Orthorhombic Mn2PtNi5 from first principles

This crystal was built from Mn2CoNi5 (Pmmm; itself made from MnNi3 by substitution) by replacing Co by Pt.

VASP relaxed the cell in PBEsol, with PBE PAW potentials (Mn_pv, Ni, Pt), a 500 eV cutoff, Gaussian smearing of 0.1 eV. That geometry also served for SCAN (VASP) and revPBE (Quantum ESPRESSO). A copy was also relaxed with the machine-learned potential PET-OMat-S.

Computing times, on virtual CPUs of a shared server
Method | k-points | One run
PBEsol (VASP) | 10×10×5 | not given
revPBE (Quantum ESPRESSO) | 10×10×5 | 4.6 min on 12 CPUs
SCAN (VASP) | 10×10×5 | not given
PET-OMat-S | n/a | under 1 s on 1 CPU
One run is the wall time to compute the 8-atom cell from scratch, at fixed geometry with those k-points, plus any analysis of its bands, orbitals and charges, which differs between methods.

The density of states is a broadened average over interpolated bands, and can be 20% or more from the value at the Fermi level itself. The formation energy's elemental references include antiferromagnetic fcc Mn. The spins were started parallel, and another order may lie lower.

The crystal is orthorhombic (Pmmm). Its primitive cell in JSON:
{"lattice_angstrom": [[3.5897, 0.0, 0.0], [0.0, 3.577, 0.0], [0.0, 0.0, 7.1284]], "species": ["Mn", "Mn", "Pt", "Ni", "Ni", "Ni", "Ni", "Ni"], "fractional": [[0.0, 0.0, 0.7394], [0.0, 0.0, 0.2606], [0.0, 0.5, 0.0], [0.5, 0.5, 0.7405], [0.5, 0.0, 0.0], [0.5, 0.5, 0.2595], [0.5, 0.0, 0.5], [0.0, 0.5, 0.5]]}

At 0 K, PET-OMat-S finds no imaginary vibration in a supercell of 32 atoms.

Property | Method and value
Formation energy (eV/atom) | PBEsol gives −0.140, PET-OMat-S gives −0.183
Spin moment per atom (μB) | PBEsol gives 1.13, SCAN gives 1.35, revPBE gives 1.16
Volume per atom (Å³) | PBEsol gives 11.44, PET-OMat-S gives 11.93
Bulk modulus (GPa) | PET-OMat-S gives 175
Density of states at E_F (states/eV per atom) | PBEsol gives 1.10, SCAN gives 0.50, revPBE gives 0.99

It has no band gap in PBEsol, and the states at the Fermi level are mainly Ni d and Mn d.